Computed properties of ZrTi3V2N6 (Pmm2)

The starting structure is that of TiN (Fm-3m), with 1/6 of the Ti replaced by Zr and 1/3 of the Ti replaced by V in one ordered arrangement.

VASP relaxed the cell in PBEsol, with PBE PAW potentials (N, Ti_sv, V_sv, Zr_sv), a 520 eV cutoff, Gaussian smearing of 0.1 eV. A copy was also relaxed with the machine-learned potential PET-MAD-S 1.6.

Computing times, on virtual CPUs of a shared server
Method | k-points | One run
PBEsol (VASP) | 11×8×4 | 4.7 min on 2 CPUs
r2SCAN (VASP) | 11×8×4 | 4.2 min on 8 CPUs
PET-MAD-S 1.6 | n/a | under 1 s on 1 CPU
One run is the wall time to compute the 12-atom cell from scratch, at fixed geometry with those k-points, plus any analysis of its bands, orbitals and charges, which differs between methods.

A machine-learned potential finds that this structure, once disturbed, distorts and gains at least 10 meV per atom. The density of states is a broadened average over interpolated bands, and can be 20% or more from the value at the Fermi level itself.

The crystal is orthorhombic (Pmm2). Its primitive cell in fractional coordinates:
a, b, c = 2.991, 4.245, 8.967 Å; α, β, γ = 90°, 90°, 90°
N 0 0.5 0.666
N 0.5 0 0.5172
N 0 0.5 0.3353
N 0.5 0 0.1567
N 0 0.5 0.9944
N 0.5 0 0.8297
Ti 0 0 0.9933
Ti 0.5 0.5 0.8281
Ti 0.5 0.5 0.1593
V 0 0 0.6699
V 0.5 0.5 0.5107
Zr 0 0 0.3393

Property | Method and value
Formation energy (eV/atom) | PBEsol gives −1.653, PET-MAD-S 1.6 gives −1.679
Volume per atom (Å³) | PBEsol gives 9.49, PET-MAD-S 1.6 gives 9.70
Density of states within 0.4 eV of E_F (states/eV per atom) | PBEsol gives 0.57

It has no band gap in PBEsol, and the states at the Fermi level are mainly V d and Ti d. The tight-binding model GFN1-xTB disagrees on the volume per atom, giving 8.68 Å³.

At 0 K, PET-MAD-S 1.6 finds it unstable, with imaginary vibration at the zone centre (down to 128i cm⁻¹).